Relaxed structures from a DFT study of interstitial H in Pb2ZrTiO6 (R3m)

They can include metastable forms and reference structures, such as a clean host or a free molecule. Learned potentials proposed many of the starting structures, and made any amorphous part.

A periodic cell (HO78Pb26Ti13Zr13, atomic moments summing to 0.7 μB), relaxed in r2SCAN:
131
Lattice="11.4679 -3.3105 4.7477 8.6009 1.6552 -9.4954 2.867 8.2762 9.4954" pbc="T T T"
O 9.927 2.434 -7.627
Ti 8.576 1.647 -6.26
O 7.145 0.805 -5.341
O 10.015 0.823 -5.333
O 12.88 0.827 -5.323
O 15.752 0.823 -5.327
O 8.567 3.302 -5.319
Pb 11.458 3.297 -4.785
Zr 11.435 -0.011 -3.884
Zr 17.173 -0.001 -3.869
Zr 8.587 4.952 -3.878
O 12.979 -0.863 -2.891
O 15.663 -0.888 -2.878
O 18.703 -0.865 -2.877
O 5.838 1.709 -2.867
O 11.485 1.743 -2.883
O 17.191 1.75 -2.866
O 7.019 4.133 -2.897
O 10.089 4.064 -2.864
O 12.786 4.092 -2.881
Pb 14.236 1.615 -2.456
Pb 8.548 1.614 -2.446
Pb 11.479 6.626 -2.441
Ti 14.306 -1.665 -1.506
Ti 5.728 3.291 -1.511
Ti 11.438 3.3 -1.504
Ti 17.17 3.295 -1.494
O 2.839 -0.014 -0.56
O 8.568 -0.006 -0.588
O 14.278 0.007 -0.595
O 4.299 2.453 -0.578
O 7.176 2.487 -0.583
O 10.025 2.463 -0.568
O 12.892 2.46 -0.596
O 18.634 2.487 -0.587
O 11.473 4.952 -0.562
O 17.201 4.964 -0.583
O 10.018 7.448 -0.591
O 12.873 7.444 -0.589
O 15.768 2.475 -0.52
Pb 17.205 -0.048 -0.065
Pb 14.273 4.996 -0.069
Pb 5.717 -0.009 -0.034
Pb 11.454 0.008 -0.045
Pb 8.563 4.957 -0.031
Zr 2.852 1.645 0.872
Zr 8.587 1.65 0.878
Zr 14.329 1.65 0.864
Zr 11.432 6.628 0.871
Zr 17.169 6.612 0.869
O 15.794 0.547 1.792
O 14.113 3.475 1.789
O 11.463 -1.562 1.871
O 4.369 0.769 1.87
O 7.067 0.76 1.865
O 10.094 0.753 1.874
O 12.793 0.784 1.858
O 2.86 3.391 1.891
O 8.566 3.408 1.871
O 20.025 3.402 1.866
O 7.218 5.738 1.856
O 15.661 5.702 1.858
O 18.692 5.729 1.866
O 9.912 5.754 1.868
O 12.972 5.837 1.88
O 11.436 8.393 1.853
Pb 8.57 -1.644 2.307
Pb 14.316 -1.612 2.289
Pb 5.703 3.32 2.306
Pb 11.525 3.298 2.282
Pb 17.324 3.346 2.279
Pb 8.564 8.258 2.304
Pb 14.295 8.278 2.297
H 15.251 2.213 2.783
Ti 5.707 -0.006 3.24
Ti 11.442 -0.008 3.237
Ti 8.582 4.951 3.24
Ti 14.322 4.982 3.234
Ti 20.07 4.979 3.237
O 10.018 -0.832 4.174
O 12.903 -0.815 4.162
O 17.195 1.633 4.159
O 5.712 1.651 4.17
O 11.468 1.655 4.16
O 4.284 4.136 4.173
O 7.143 4.128 4.172
O 10 4.149 4.192
O 12.87 4.146 4.166
O 18.611 4.134 4.16
O 15.734 4.157 4.166
O 8.56 6.623 4.155
O 14.321 6.629 4.166
O 20.053 6.621 4.17
Pb 14.267 1.626 4.744
Pb 8.572 1.651 4.722
Pb 5.721 6.601 4.709
Pb 11.444 6.59 4.699
Pb 17.182 6.617 4.709
Zr 5.715 3.3 5.625
Zr 11.437 3.304 5.611
Zr 17.162 3.302 5.605
Zr 8.585 8.253 5.618
O 7.235 2.426 6.63
O 9.924 2.425 6.606
O 12.956 2.434 6.636
O 15.653 2.425 6.616
O 11.469 5.047 6.624
O 5.718 5.056 6.616
O 17.185 5.058 6.618
O 4.357 7.374 6.613
O 7.059 7.396 6.621
O 10.1 7.352 6.604
O 12.792 7.392 6.617
Pb 11.425 -0.002 7.061
Pb 14.29 4.935 7.053
Pb 8.577 4.952 7.059
Ti 14.308 1.644 8
Ti 5.713 6.631 7.988
Ti 11.445 6.608 7.988
O 12.886 0.81 8.931
O 14.313 3.306 8.918
O 7.146 5.787 8.919
O 10.01 5.784 8.921
O 12.88 5.783 8.92
O 15.743 5.787 8.918
O 18.615 5.813 8.938
Pb 11.438 3.31 9.44
Zr 14.317 4.962 10.367
O 12.789 4.08 11.36
O 8.574 6.706 11.368
Pb 14.314 4.978 14.204

A periodic cell (HO78Pb26Ti13Zr13, charge +1), relaxed in r2SCAN:
131
Lattice="11.4679 -3.3105 4.7477 8.6009 1.6552 -9.4954 2.867 8.2762 9.4954" pbc="T T T"
O 9.917 2.531 -7.624
Ti 8.669 1.643 -6.277
O 12.934 0.839 -5.303
O 7.179 0.864 -5.322
O 10.067 0.88 -5.313
O 8.534 3.334 -5.319
Pb 11.571 3.304 -4.801
Zr 11.507 0.007 -3.874
Zr 17.221 0.024 -3.893
Zr 8.673 4.986 -3.869
O 12.975 -0.922 -2.869
O 18.684 -0.891 -2.853
O 15.681 -0.846 -2.873
O 5.729 1.839 -2.866
O 11.47 1.769 -2.878
O 17.186 1.76 -2.863
O 10.138 4.093 -2.853
O 12.829 4.113 -2.892
O 7.057 4.184 -2.915
Pb 8.736 1.624 -2.452
Pb 14.464 1.735 -2.479
Pb 11.518 6.64 -2.427
Ti 14.364 -1.601 -1.494
Ti 11.487 3.342 -1.515
Ti 17.239 3.355 -1.502
Ti 5.826 3.287 -1.444
O 2.839 0.015 -0.566
O 8.602 0.025 -0.578
O 14.302 0.014 -0.553
O 7.256 2.532 -0.564
O 10.093 2.471 -0.557
O 12.939 2.536 -0.593
O 15.785 2.492 -0.579
O 18.628 2.48 -0.567
O 11.471 4.993 -0.582
O 17.212 4.99 -0.563
O 12.921 7.449 -0.581
O 10.061 7.471 -0.578
O 4.416 2.502 -0.465
Pb 17.56 0.114 -0.306
Pb 11.506 -0.011 -0.052
Pb 5.766 0.03 -0.034
Pb 8.655 4.989 -0.016
Pb 14.387 5.023 -0.034
Zr 14.269 1.738 0.807
Zr 2.922 1.671 0.857
Zr 8.653 1.672 0.887
Zr 11.492 6.647 0.878
H 15.866 -0.197 1.526
O 11.581 -1.565 1.865
O 10.094 0.69 1.892
O 15.769 0.702 1.894
O 4.373 0.764 1.902
O 7.079 0.824 1.854
O 12.768 0.865 1.851
O 2.83 3.421 1.873
O 8.653 3.415 1.888
O 14.395 3.414 1.891
O 20.048 3.429 1.869
O 7.261 5.722 1.874
O 12.983 5.722 1.861
O 9.97 5.776 1.882
O 15.669 5.824 1.876
O 18.739 5.751 1.873
O 11.519 8.407 1.877
Pb 14.087 -1.823 2.288
Pb 8.613 -1.588 2.304
Pb 5.802 3.341 2.305
Pb 17.382 3.275 2.267
Pb 11.5 3.407 2.318
Pb 14.427 8.239 2.304
Pb 8.609 8.334 2.317
Ti 5.753 0.028 3.242
Ti 11.48 0.052 3.244
Ti 8.626 5.012 3.258
Ti 14.384 4.966 3.253
Ti 20.101 4.999 3.251
O 17.212 1.689 4.131
O 10.078 -0.854 4.18
O 7.209 -0.786 4.152
O 12.936 -0.791 4.161
O 5.733 1.672 4.183
O 11.456 1.67 4.19
O 4.317 4.141 4.162
O 7.196 4.143 4.183
O 12.922 4.143 4.17
O 18.659 4.14 4.169
O 10.062 4.179 4.185
O 15.78 4.189 4.212
O 8.603 6.646 4.188
O 14.329 6.648 4.167
O 20.068 6.633 4.178
Pb 11.48 -3.263 4.717
Pb 8.625 1.704 4.718
Pb 14.366 1.664 4.69
Pb 17.23 6.597 4.715
Pb 5.811 6.7 4.686
Pb 11.467 6.651 4.717
Zr 11.495 3.342 5.63
Zr 17.229 3.315 5.607
Zr 5.76 3.355 5.619
Zr 8.612 8.376 5.639
O 7.241 2.419 6.623
O 12.994 2.435 6.615
O 15.696 2.43 6.608
O 9.948 2.469 6.623
O 5.726 5.099 6.628
O 11.474 5.101 6.622
O 17.231 5.059 6.613
O 7.106 7.416 6.623
O 10.108 7.426 6.622
O 4.421 7.472 6.617
O 12.808 7.46 6.619
Pb 11.644 0.027 7.005
Pb 14.438 5 7.028
Pb 8.668 5.063 7.042
Ti 14.382 1.676 7.98
Ti 5.767 6.612 7.991
Ti 11.491 6.647 7.992
O 12.912 0.845 8.916
O 14.351 3.322 8.914
O 7.184 5.822 8.931
O 10.047 5.815 8.92
O 12.921 5.831 8.926
O 15.79 5.787 8.912
O 18.637 5.783 8.917
Pb 11.483 3.318 9.449
Zr 14.321 4.953 10.333
Zr 8.635 4.981 10.379
O 12.828 4.089 11.364
O 8.626 6.742 11.372

A periodic cell (HO36Pb12Ti6Zr6, charge +1), relaxed in r2SCAN:
61
Lattice="5.7339 -6.621 -4.7477 -2.867 8.2762 -4.7477 5.7339 6.621 4.7477" pbc="T T T"
O 4.187 2.52 -7.594
Pb 3.128 4.688 -7.309
Ti 2.868 1.61 -6.21
H 1.961 6.464 -5.99
O 5.695 -1.642 -5.311
O 4.282 0.817 -5.268
O 2.859 3.304 -5.286
O 4.312 5.765 -5.308
O 7.167 5.802 -5.299
O 1.472 5.943 -5.322
Pb 2.936 -1.632 -4.824
Pb 5.755 3.25 -4.792
Zr 8.58 4.946 -3.86
Zr 2.934 4.963 -3.869
Zr 5.748 -0.041 -3.847
O 5.747 1.749 -2.876
O 1.297 4.228 -2.902
O 8.614 6.733 -2.863
O 7.265 -0.88 -2.84
O 4.194 -0.806 -2.8
O 4.369 4.054 -2.827
O 7.076 4.083 -2.823
O 2.939 6.73 -2.838
O 1.558 9.084 -2.849
O 4.243 9.1 -2.834
O 7.247 9.055 -2.829
Pb 2.971 1.62 -2.481
Pb 8.559 1.667 -2.422
Pb 0.041 6.487 -2.448
Pb 5.731 6.679 -2.441
Pb 2.747 11.485 -2.44
Ti 2.656 -1.619 -1.589
Ti 8.594 -1.643 -1.48
Ti 0.014 3.278 -1.518
Ti 5.75 3.348 -1.493
Ti 2.853 8.237 -1.488
O 2.727 0.023 -0.577
O 4.329 2.439 -0.555
O 1.438 7.436 -0.551
O 8.569 -0.005 -0.514
O 7.157 2.449 -0.544
O 10.055 2.485 -0.545
O 1.444 2.573 -0.534
O 5.701 4.967 -0.541
O 7.172 7.425 -0.543
O 4.329 7.503 -0.537
O 2.83 9.929 -0.546
O 4.312 12.4 -0.515
Pb 5.902 0.155 -0.014
Pb 2.845 4.897 -0.035
Pb 5.72 9.906 -0.044
Pb 2.841 14.847 -0.032
Zr 2.911 1.58 0.824
Zr 8.648 1.716 0.914
Zr 5.677 6.62 0.872
O 2.852 3.375 1.865
O 8.586 3.465 1.889
O 4.206 5.754 1.92
O 7.221 5.758 1.883
O 5.777 8.402 1.877
O 4.352 10.699 1.9

A periodic cell (HO78Pb26Ti13Zr13, charge +1), relaxed in r2SCAN:
131
Lattice="11.4679 -3.3105 4.7477 8.6009 1.6552 -9.4954 2.867 8.2762 9.4954" pbc="T T T"
O 9.944 2.507 -7.63
Ti 8.597 1.619 -6.236
O 7.17 0.817 -5.323
O 10.048 0.836 -5.318
O 12.915 0.816 -5.314
O 15.785 0.828 -5.322
O 8.597 3.306 -5.328
Pb 11.492 3.262 -4.792
Zr 11.459 -0.02 -3.878
Zr 8.659 4.964 -3.872
Zr 17.202 0.018 -3.846
O 13.001 -0.858 -2.87
O 15.68 -0.879 -2.866
O 18.732 -0.873 -2.875
O 11.51 1.741 -2.872
O 5.77 1.769 -2.896
O 17.155 1.78 -2.87
O 10.11 4.054 -2.858
O 12.795 4.104 -2.875
O 7.048 4.163 -2.936
Pb 14.229 1.56 -2.466
Pb 8.615 1.644 -2.437
Pb 11.465 6.64 -2.426
Ti 16.996 3.371 -1.59
Ti 14.337 -1.663 -1.498
Ti 5.752 3.325 -1.522
Ti 11.475 3.317 -1.491
O 2.851 0.014 -0.582
O 8.59 0.001 -0.573
O 14.321 -0.003 -0.568
O 4.324 2.487 -0.579
O 7.202 2.518 -0.604
O 10.054 2.454 -0.571
O 12.91 2.482 -0.575
O 18.671 2.617 -0.595
O 11.456 4.973 -0.562
O 17.095 4.992 -0.588
O 12.906 7.448 -0.564
O 10.056 7.483 -0.55
O 15.775 2.474 -0.541
Pb 5.785 -0.046 -0.038
Pb 11.461 0.029 -0.029
Pb 17.2 -0.035 -0.043
Pb 8.601 4.968 -0.026
Pb 14.321 4.989 -0.024
Zr 2.942 1.617 0.837
Zr 8.604 1.664 0.875
Zr 14.329 1.659 0.884
Zr 11.47 6.62 0.894
Zr 17.194 6.605 0.876
O 11.497 -1.54 1.892
O 15.83 0.747 1.874
O 4.4 0.755 1.88
O 7.085 0.784 1.872
O 10.108 0.773 1.881
O 12.799 0.805 1.885
O 2.825 3.387 1.855
O 8.608 3.413 1.882
O 14.342 3.418 1.88
O 20.133 3.408 1.89
O 7.253 5.74 1.873
O 12.985 5.749 1.894
O 18.723 5.73 1.878
O 9.945 5.76 1.89
O 15.666 5.772 1.89
O 11.5 8.395 1.873
Pb 8.608 -1.651 2.332
Pb 14.354 -1.636 2.296
Pb 5.76 3.318 2.31
Pb 11.471 3.313 2.33
Pb 17.227 3.301 2.303
Pb 14.372 8.224 2.315
Pb 8.579 8.263 2.307
Ti 5.746 -0.001 3.25
Ti 11.477 0.001 3.249
Ti 14.335 4.945 3.26
Ti 8.603 4.966 3.256
Ti 20.071 4.961 3.262
O 10.034 -0.814 4.193
O 12.914 -0.791 4.19
O 5.726 1.655 4.177
O 11.439 1.668 4.186
O 17.209 1.663 4.161
O 4.298 4.133 4.159
O 7.158 4.136 4.169
O 10.031 4.145 4.194
O 12.89 4.14 4.186
O 15.777 4.136 4.181
O 18.644 4.132 4.179
O 8.583 6.627 4.181
O 14.33 6.616 4.187
O 20.067 6.624 4.187
Pb 8.646 1.627 4.685
Pb 14.335 1.638 4.711
Pb 5.755 6.625 4.716
Pb 11.471 6.565 4.713
Pb 17.222 6.613 4.712
Zr 5.682 3.333 5.595
Zr 17.194 3.303 5.628
Zr 8.612 8.267 5.632
Zr 11.46 3.28 5.658
O 15.69 2.407 6.625
O 7.218 2.45 6.611
O 13.012 2.451 6.627
O 5.742 5.068 6.624
O 11.482 5.065 6.624
O 17.208 5.061 6.628
O 4.393 7.394 6.628
O 7.08 7.417 6.624
O 10.122 7.384 6.633
O 12.818 7.393 6.637
O 9.929 2.463 6.669
Pb 11.717 -0.307 6.889
Pb 14.327 4.945 7.064
Pb 8.619 4.975 7.058
Ti 14.314 1.662 7.993
Ti 5.741 6.619 7.995
Ti 11.477 6.621 7.994
H 10.591 1.468 8.247
O 12.901 0.798 8.904
O 14.321 3.302 8.941
O 7.177 5.836 8.937
O 10.043 5.774 8.929
O 12.896 5.775 8.94
O 15.77 5.78 8.921
O 18.643 5.805 8.931
Pb 2.854 8.231 9.443
Pb 11.558 3.457 9.521
Zr 14.376 4.992 10.383
O 12.829 4.129 11.386
O 8.623 6.714 11.368

A periodic cell (HO36Pb12Ti6Zr6, charge +1), relaxed in r2SCAN:
61
Lattice="5.7339 -6.621 -4.7477 -2.867 8.2762 -4.7477 5.7339 6.621 4.7477" pbc="T T T"
O 4.201 2.418 -7.552
Ti 2.873 1.664 -6.24
O 5.818 -1.628 -5.301
O 4.253 0.836 -5.265
O 2.768 3.316 -5.295
O 1.439 5.816 -5.295
O 7.198 5.854 -5.288
O 4.343 5.776 -5.232
Pb 5.776 3.249 -4.765
Pb 8.475 8.177 -4.809
Zr 5.703 -0.071 -3.895
Zr 2.921 4.976 -3.889
Zr 8.62 4.919 -3.814
O 5.77 1.731 -2.855
O 1.308 4.178 -2.875
O 8.461 6.749 -2.872
O 7.251 9.168 -2.891
O 4.181 -0.829 -2.833
O 7.273 -0.808 -2.812
O 4.301 4.012 -2.809
O 6.983 4.196 -2.842
O 2.788 6.719 -2.82
O 1.476 9.06 -2.831
O 4.16 9.092 -2.798
Pb 8.423 1.332 -2.586
Pb 5.493 -3.41 -2.475
Pb 3.001 1.601 -2.436
Pb 5.86 6.535 -2.442
Pb 0.084 6.643 -2.448
Ti 0.203 3.369 -1.573
Ti 8.575 -1.713 -1.461
Ti 5.737 3.306 -1.47
Ti 2.877 8.263 -1.473
Ti 2.817 -1.675 -1.447
H 9.535 3.102 -1.238
O 7.14 7.431 -0.563
O 2.912 -0.002 -0.513
O 8.63 0.007 -0.528
O 4.331 2.442 -0.519
O 1.467 2.529 -0.525
O 7.173 2.52 -0.547
O 10.015 2.603 -0.541
O 5.68 4.97 -0.514
O 1.412 7.497 -0.504
O 4.259 7.496 -0.474
O 2.794 9.958 -0.523
O 4.315 12.413 -0.466
Pb 5.714 9.912 -0.061
Pb 5.591 -0.018 -0.037
Pb 2.951 4.934 -0.039
Pb 8.504 5.064 0.046
Zr 2.806 1.644 0.911
Zr 8.486 1.629 0.878
Zr 5.734 6.667 0.919
O 2.957 3.435 1.907
O 8.643 3.409 1.919
O 7.228 5.74 1.94
O 4.191 5.831 1.915
O 5.808 8.428 1.897
O 4.33 10.697 2.004
Pb 5.632 3.257 2.335

A periodic cell (HO78Pb26Ti13Zr13, charge -1), relaxed in r2SCAN:
131
Lattice="11.4679 -3.3105 4.7477 8.6009 1.6552 -9.4954 2.867 8.2762 9.4954" pbc="T T T"
O 9.929 2.439 -7.615
Ti 8.573 1.65 -6.253
O 7.15 0.792 -5.339
O 10.01 0.802 -5.337
O 12.882 0.828 -5.304
O 15.747 0.808 -5.321
O 8.593 3.294 -5.295
Pb 11.427 3.311 -4.76
Zr 11.437 -0.012 -3.879
Zr 17.171 0.003 -3.861
Zr 8.565 4.956 -3.855
O 12.981 -0.858 -2.874
O 15.666 -0.893 -2.866
O 18.704 -0.833 -2.857
O 11.473 1.744 -2.873
O 12.778 4.095 -2.866
O 6.979 4.159 -2.893
O 5.969 1.646 -2.833
O 17.162 1.752 -2.845
O 10.075 4.076 -2.838
Pb 8.526 1.607 -2.445
Pb 14.229 1.598 -2.395
Pb 11.432 6.65 -2.449
Ti 14.307 -1.655 -1.485
Ti 5.715 3.264 -1.527
Ti 11.444 3.292 -1.483
Ti 17.187 3.294 -1.481
O 8.556 -0.006 -0.593
O 14.286 0.013 -0.583
O 4.31 2.415 -0.571
O 12.891 2.446 -0.588
O 7.19 2.507 -0.575
O 18.659 2.496 -0.591
O 17.243 4.964 -0.581
O 10.016 7.442 -0.586
O 12.86 7.447 -0.591
O 2.836 -0.042 -0.525
O 10.043 2.46 -0.536
O 11.507 4.942 -0.516
O 15.798 2.496 -0.439
Pb 17.153 -0.124 -0.081
Pb 14.188 4.986 -0.094
Pb 5.698 -0.029 -0.026
Pb 11.512 0.039 -0.027
Pb 8.535 4.936 -0.017
Zr 2.854 1.648 0.872
Zr 8.578 1.634 0.882
Zr 11.412 6.644 0.877
Zr 17.161 6.589 0.881
Zr 14.407 1.698 0.983
O 15.768 0.28 1.739
O 13.859 3.588 1.729
O 11.394 8.422 1.839
O 11.475 -1.55 1.879
O 7.067 0.742 1.87
O 4.376 0.775 1.882
O 10.112 0.765 1.872
O 12.824 0.805 1.885
O 2.883 3.393 1.89
O 8.554 3.395 1.882
O 20.099 3.418 1.866
O 15.681 5.628 1.858
O 7.207 5.724 1.854
O 9.913 5.749 1.883
O 18.741 5.796 1.879
O 12.997 5.993 1.92
Pb 11.487 3.26 2.248
Pb 8.554 -1.682 2.315
Pb 14.3 -1.619 2.259
Pb 5.691 3.301 2.306
Pb 17.171 3.295 2.251
Pb 8.561 8.245 2.309
Pb 14.257 8.256 2.288
H 15.425 2.29 2.504
Ti 14.287 4.98 3.215
Ti 20.04 4.965 3.248
Ti 5.696 -0.015 3.254
Ti 11.445 -0.01 3.253
Ti 8.577 4.932 3.25
O 8.535 6.618 4.15
O 10.019 -0.823 4.187
O 12.897 -0.82 4.178
O 5.718 1.647 4.181
O 17.158 1.609 4.169
O 11.459 1.654 4.165
O 4.292 4.139 4.179
O 7.133 4.121 4.181
O 15.7 4.126 4.173
O 18.628 4.148 4.203
O 9.975 4.157 4.23
O 12.847 4.17 4.173
O 14.347 6.621 4.181
O 20.069 6.621 4.191
Pb 11.438 -3.288 4.711
Pb 8.563 1.653 4.739
Pb 14.346 1.664 4.679
Pb 5.701 6.579 4.722
Pb 11.465 6.564 4.704
Pb 17.17 6.617 4.724
Zr 5.709 3.289 5.638
Zr 11.448 3.287 5.612
Zr 17.169 3.31 5.602
Zr 8.595 8.218 5.625
O 9.927 2.413 6.608
O 12.967 2.423 6.635
O 15.659 2.435 6.621
O 11.494 5.027 6.642
O 5.73 5.052 6.614
O 17.185 5.056 6.632
O 10.107 7.298 6.596
O 4.355 7.357 6.616
O 7.06 7.4 6.637
O 12.795 7.382 6.619
O 7.229 2.427 6.66
Pb 11.442 -0.018 7.069
Pb 8.579 4.937 7.07
Pb 14.278 4.911 7.058
Ti 14.309 1.636 7.989
Ti 5.71 6.628 8.002
Ti 11.447 6.598 7.998
O 12.894 0.794 8.928
O 14.315 3.304 8.925
O 7.149 5.779 8.93
O 10.013 5.783 8.932
O 12.883 5.779 8.933
O 15.752 5.79 8.928
O 18.633 5.849 8.973
Pb 11.446 3.308 9.462
Zr 14.32 4.971 10.377
O 12.817 4.099 11.386
O 8.558 6.69 11.378

A periodic cell (HO36Pb12Ti6Zr6, charge -1), relaxed in r2SCAN:
61
Lattice="5.7339 -6.621 -4.7477 -2.867 8.2762 -4.7477 5.7339 6.621 4.7477" pbc="T T T"
O 4.185 2.43 -7.629
Ti 2.888 1.688 -6.259
O 5.585 -1.673 -5.294
O 4.266 0.884 -5.289
O 2.764 3.346 -5.333
O 4.31 5.803 -5.279
O 7.186 5.849 -5.34
O 1.406 5.887 -5.28
Pb 3.041 -1.722 -4.816
Pb 5.816 3.321 -4.838
H -0.986 7.12 -4.647
Zr 5.783 -0.007 -3.894
Zr 2.884 4.974 -3.89
Zr 8.623 4.963 -3.941
O 4.224 -0.871 -2.899
O 4.325 4.095 -2.853
O 1.274 4.165 -2.87
O 7.013 4.152 -2.916
O 2.793 6.738 -2.876
O 8.502 6.696 -2.87
O 1.441 9.027 -2.912
O 7.192 9.034 -2.872
O 7.219 -0.914 -2.848
O 5.634 1.754 -2.844
O 4.16 9.164 -2.778
Pb 5.533 -3.219 -2.488
Pb 8.81 1.646 -2.509
Pb 3.101 1.676 -2.54
Pb 5.909 6.607 -2.469
Pb 0.069 6.657 -2.502
Ti 8.562 -1.656 -1.516
Ti 0.036 3.322 -1.542
Ti 5.775 3.346 -1.509
Ti 2.881 8.243 -1.511
Ti 2.723 -1.607 -1.382
O 4.313 11.87 -0.774
O 3.219 0.256 -0.744
O 8.619 0.009 -0.575
O 1.388 2.511 -0.556
O 10.006 2.497 -0.57
O 5.712 5.033 -0.583
O 1.403 7.408 -0.567
O 7.141 2.545 -0.536
O 4.298 2.657 -0.531
O 4.261 7.494 -0.52
O 7.158 7.466 -0.549
O 2.595 9.863 -0.544
Pb 5.58 -0.033 -0.126
Pb 11.384 0.028 -0.067
Pb 3.009 4.968 -0.07
Pb 5.76 9.946 -0.139
Zr 8.543 1.642 0.844
Zr 2.807 1.688 0.83
Zr 5.813 6.612 0.882
O 8.745 3.414 1.836
O 4.184 5.823 1.835
O 2.917 3.423 1.876
O 5.643 8.355 1.914
O 4.302 10.651 1.862
O 7.195 5.725 2.056
Pb 5.674 3.171 2.239

A periodic cell (HO36Pb12Ti6Zr6, charge +1), relaxed in HSE06:
61
Lattice="5.7339 -6.621 -4.7477 -2.867 8.2762 -4.7477 5.7339 6.621 4.7477" pbc="T T T"
O 4.144 2.531 -7.603
H 4.333 -1.783 -6.784
Ti 2.912 1.63 -6.25
O 5.628 -1.705 -5.32
O 4.242 0.891 -5.264
O 2.731 3.304 -5.3
O 1.352 5.788 -5.265
O 4.269 5.77 -5.316
O 7.114 5.856 -5.316
Pb 0.204 3.369 -4.86
Pb 5.773 3.218 -4.753
Zr 8.481 5.046 -3.973
Zr 5.732 -0.066 -3.928
Zr 2.916 4.948 -3.863
O 7.164 -0.942 -2.865
O 5.669 1.704 -2.891
O 1.295 4.128 -2.871
O 7.004 4.129 -2.885
O 2.785 6.705 -2.879
O 8.54 6.723 -2.857
O 4.155 9.089 -2.872
O 4.126 -0.807 -2.84
O 4.308 4.002 -2.827
O 1.431 8.994 -2.786
O 7.133 8.986 -2.829
Pb 0.339 6.763 -2.553
Pb 5.876 -3.34 -2.451
Pb 3.135 1.648 -2.478
Pb 8.643 1.68 -2.42
Pb 5.832 6.749 -2.43
Ti 8.578 -1.637 -1.511
Ti 0.113 3.243 -1.467
Ti 5.761 3.366 -1.482
Ti 2.919 8.35 -1.469
Ti 2.892 -1.631 -1.439
O 8.444 -0.007 -0.563
O 7.149 2.514 -0.569
O 4.28 7.452 -0.581
O 4.26 12.4 -0.563
O 2.784 -0.033 -0.486
O 4.326 2.424 -0.545
O 10.069 2.381 -0.548
O 1.422 2.488 -0.511
O 5.679 4.936 -0.51
O 1.444 7.411 -0.547
O 7.142 7.438 -0.543
O 2.822 9.907 -0.485
Pb 5.849 0.028 -0.061
Pb 0.087 0.069 -0.018
Pb 2.919 5.04 -0.028
Pb 8.504 5.007 0.076
Zr 2.93 1.688 0.893
Zr 8.636 1.676 0.862
Zr 5.709 6.7 0.889
O 2.818 3.427 1.881
O 8.509 3.411 1.886
O 7.124 5.698 1.907
O 4.132 5.838 1.878
O 5.648 8.442 1.876
O 4.229 10.789 2.018
Pb 5.911 3.439 2.244

A periodic cell (HO36Pb12Ti6Zr6, net moment 1 μB), relaxed in HSE06:
61
Lattice="5.7339 -6.621 -4.7477 -2.867 8.2762 -4.7477 5.7339 6.621 4.7477" pbc="T T T"
O 3.034 0.068 -7.616
O 4.195 2.498 -7.635
H 0.979 3.877 -6.69
Ti 2.888 1.665 -6.234
O 5.799 -1.639 -5.328
O 4.337 0.853 -5.325
O 2.907 3.29 -5.32
O 1.41 5.828 -5.289
O 4.308 5.798 -5.326
O 7.15 5.843 -5.248
Pb -2.782 8.225 -4.767
Pb 5.72 3.299 -4.728
Zr 5.668 -0.02 -3.88
Zr 8.598 4.941 -3.867
Zr 2.883 4.982 -3.863
O 4.207 -0.908 -2.859
O 7.223 -0.86 -2.882
O 5.81 1.735 -2.873
O 1.394 4.087 -2.882
O 4.402 4.069 -2.864
O 7.119 4.073 -2.856
O 2.928 6.728 -2.856
O 7.222 8.848 -2.928
O 4.247 9.091 -2.896
O 1.535 9.06 -2.838
Pb 8.355 1.59 -2.478
Pb -0.112 6.504 -2.469
Pb 5.929 -3.258 -2.436
Pb 2.719 1.677 -2.437
Pb 5.73 6.747 -2.428
Ti 2.906 -1.627 -1.477
Ti 8.669 -1.646 -1.471
Ti -0.032 3.286 -1.465
Ti 5.697 3.334 -1.464
Ti 2.834 8.257 -1.478
O 2.828 0.01 -0.551
O 8.535 0.014 -0.583
O 1.462 2.524 -0.57
O 7.166 2.467 -0.583
O 7.217 7.444 -0.564
O 4.348 7.488 -0.581
O 2.925 9.945 -0.57
O 4.315 12.43 -0.576
O 4.332 2.488 -0.538
O 10.095 2.512 -0.486
O 5.785 4.945 -0.52
O 1.517 7.468 -0.5
Pb 5.795 0.021 0.002
Pb 2.769 4.954 -0.018
Pb 8.46 4.998 -0.032
Pb 5.711 9.922 0.028
Zr 2.911 1.652 0.897
Zr 8.653 1.668 0.856
Zr 5.677 6.627 0.9
O 8.392 3.474 1.808
O 2.803 3.419 1.887
O 4.19 5.756 1.906
O 7.245 5.844 1.88
O 5.786 8.388 1.909
O 4.437 10.761 1.903
Pb 5.905 3.253 2.303

A periodic cell (HO36Pb12Ti6Zr6, charge -1), relaxed in HSE06:
61
Lattice="5.7339 -6.621 -4.7477 -2.867 8.2762 -4.7477 5.7339 6.621 4.7477" pbc="T T T"
O 4.207 2.823 -7.1
Ti 2.94 1.751 -6.214
O 5.66 -1.682 -5.292
O 4.26 5.74 -5.329
O 7.057 5.759 -5.268
O 4.136 0.8 -5.195
O 1.308 5.808 -5.212
O 2.586 3.263 -5.1
Pb 3.072 -1.646 -4.883
Pb 5.904 3.387 -4.916
Pb 0.193 3.3 -4.847
Zr 5.817 0.009 -3.908
Zr 2.931 4.978 -3.891
Zr 8.648 4.995 -3.882
H -1.028 8.072 -3.933
O 4.245 -1.018 -2.971
O 4.355 4.089 -2.86
O 1.455 9.034 -2.916
O 7.23 9.075 -2.853
O 7.208 -0.888 -2.831
O 5.574 1.678 -2.78
O 1.296 4.126 -2.789
O 7.092 4.059 -2.839
O 2.734 6.705 -2.828
O 8.506 6.749 -2.835
O 4.207 9.038 -2.837
Pb 6.02 -3.288 -2.572
Pb 3.14 1.702 -2.568
Pb 8.794 1.77 -2.499
Pb 0.245 6.576 -2.543
Pb 5.937 6.697 -2.455
Ti 2.991 -1.618 -1.573
Ti 8.63 -1.611 -1.52
Ti 0.054 3.32 -1.516
Ti 5.767 3.331 -1.5
Ti 2.926 8.284 -1.501
O 3.216 0.102 -0.836
O 8.554 -0.031 -0.555
O 9.902 2.564 -0.576
O 5.671 4.98 -0.558
O 7.019 7.512 -0.568
O 1.338 7.551 -0.563
O 2.791 9.959 -0.577
O 4.221 12.544 -0.56
O 1.253 2.388 -0.462
O 7.027 2.447 -0.5
O 4.196 2.612 -0.544
O 4.181 7.462 -0.504
Pb 5.759 0.076 -0.079
Pb 3.065 4.826 -0.056
Zr 2.814 1.538 0.832
Zr 8.643 1.655 0.864
Zr 5.786 6.628 0.875
O 2.752 3.392 1.817
O 8.452 3.372 1.918
O 4.217 5.699 1.894
O 7.219 5.779 1.916
O 5.585 8.376 1.906
O 4.299 10.714 1.924
Pb 5.949 3.36 2.271
Pb 5.818 6.511 4.596
